Crystal record: Ti2Ni12AlGa (I4/mmm)

This crystal was derived from CoNi6Ga (P4/mmm) by replacing Co by Ti, then replacing 50% of the Ga by Al in an ordered pattern.

How was it computed?
We optimised the atoms and lattice with plane-wave r2SCAN in our DFT code, keeping the symmetry. For comparison we relaxed it with the hybrid HSE06 (our DFT code) and PBEsol (our DFT code).

Computing times, on virtual CPUs of a shared AMD EPYC server
Method | k-points | One run
r2SCAN (our DFT code) | 7×7×7 | 2.2 min on 1 CPU
r2SCAN (VASP) | 7×7×7 | not given
PBEsol (our DFT code) | 7×7×7 | 1.9 min on 1 CPU
OFR2 (VASP) | 7×7×7 | not given
r2SCAN+rVV10 (our DFT code) | 7×7×7 | 85 s on 1 CPU
HSE06 (our DFT code) | 7×7×7 | 2 min on 16 CPUs
One run is the wall time to compute the 16-atom cell from scratch, at fixed geometry with those k-points, plus any analysis of its bands, orbitals and charges, which differs between methods.

The properties listed below are for a state with no moment on Ni. HSE06 tends to make a metal's bands too wide and its moments too large, so a GGA is often nearer to measurement. The density of states is a broadened average over interpolated bands, and can be 20% or more from the value at the Fermi level itself. The k-mesh alone can make changes of about 3% in the density of states, so its trend here is hardly resolved.

Where are the atoms?
The crystal is tetragonal (I4/mmm). Its primitive cell in POSCAR format:
Ti2Ni12AlGa
1.0
-3.5689 3.5689 0
-3.5689 -3.5689 0
3.5689 0 7.0175
Ti Ni Al Ga
2 12 1 1
Direct
0.0011 0.0011 0.0023
0.4989 0.4989 0.9977
0 0.5 0
0.5 0 0
0.25 0.75 0.5
0.75 0.25 0.5
0.3762 0.8765 0.2527
0.8765 0.3762 0.2527
0.6235 0.1238 0.7473
0.1238 0.6235 0.7473
0.8765 0.8765 0.2527
0.3762 0.3762 0.2527
0.1238 0.1238 0.7473
0.6235 0.6235 0.7473
0.25 0.25 0.5
0.75 0.75 0.5

What does the calculation predict?
Property | r2SCAN | HSE06 | PBEsol
Formation energy (eV/atom) | −0.418 | −0.388 | −0.465
Volume per atom (Å³) | 11.17 | 11.16 | 11.08
Bulk modulus (GPa) | n/a | n/a | 212
Density of states within 0.4 eV of E_F (states/eV per atom) | 0.74 | 0.50 | 0.80
Shear modulus (GPa) | n/a | n/a | 97

It has no band gap in r2SCAN, and the states at the Fermi level are mainly Ni d. It has none in HSE06 either.

What is known of its stability?
At 0 K, PBEsol finds no imaginary vibration at the zone centre.